Computed properties of TiV3C2P2 (P3m1)

The starting structure is a calculated one from the Open Quantum Materials Database.

The geometry is from r2SCAN (our DFT code, 500 eV cutoff) under symmetry constraints. Values from the hybrid HSE06 (our DFT code) and PBEsol (our DFT code) follow a separate relaxation.

Computing times, on virtual CPUs of a shared AMD EPYC server
Method | k-points | One run
r2SCAN (our DFT code) | 13×13×3 | 50 s on 1 CPU
r2SCAN (VASP) | 13×13×3 | not given
PBEsol (our DFT code) | 13×13×3 | 26 s on 1 CPU
r2SCAN+SOC (our DFT code) | 13×13×3 | 75 s on 1 CPU
HSE06 (our DFT code) | 11×11×3 | 47 s on 4 CPUs
PBEsol+DMFT (w2dynamics) | 16×16×4 | not given
One run is the wall time to compute the 8-atom cell from scratch, at fixed geometry with those k-points, plus any analysis of its bands, orbitals and charges, which differs between methods. DMFT's k-points and times are for primitive cells, which can have fewer atoms, and one run covers its bands and all the iterations of its loop.

The formation energy's elemental references include diamond-cubic C and orthorhombic P. The resistivity is only the part that phonons cause in a perfect, ordered crystal, by the Boltzmann equation with harmonic phonons and no thermal expansion. In tests, half of 74 compounds measured 1.1 to 2 times r2SCAN's value, or 1.2 to 2.1 times PBEsol's, in part from their defects. A quarter measured more, carbides often several times as much, and a few about a third less than was computed. The mean over directions is the inverse of the mean conductivity, and is near a polycrystal's value. HSE06 tends to make a metal's bands too wide and its moments too large, so a GGA is often nearer to measurement.

Property | Method and value
Formation energy (eV/atom) | r2SCAN gives −0.912, HSE06 gives −0.941, PBEsol gives −0.897
Volume per atom (Å³) | r2SCAN gives 11.37, HSE06 gives 11.08, PBEsol gives 11.10
Resistivity from phonons at 300 K (mean over directions), in μΩ cm | PBEsol gives 23.2
Bulk modulus (GPa) | PBEsol gives 233

It has no band gap in r2SCAN, and the states at the Fermi level are mainly V d. It has none in HSE06 either. Dynamical mean-field theory (PBEsol+DMFT in w2dynamics; U = 3.7 eV and J = 0.57 eV on Ti d; U = 4.9 eV and J = 0.64 eV on V d; a static U of 2 eV on P p) describes the paramagnet at 600 K. Such results depend on U and J, and some true Mott insulators stay metals. The paramagnet is a Fermi liquid. It has a mass enhancement of 1.2 and no large unscreened d moment.

At 0 K, PBEsol finds no imaginary vibration in a supercell of 400 atoms.

The crystal is trigonal (P3m1). Its primitive cell in extended XYZ format, in Å:
8
Lattice="3.0923 0 0 -1.5462 2.678 0 0 0 10.9825" pbc="T T T"
C 1.546 0.893 4.449
C 1.546 0.893 9.831
P 0 0 7.137
P 0 1.785 1.768
Ti 0 0 10.981
V 0 0 3.385
V 0 1.785 5.5
V 0 1.785 8.752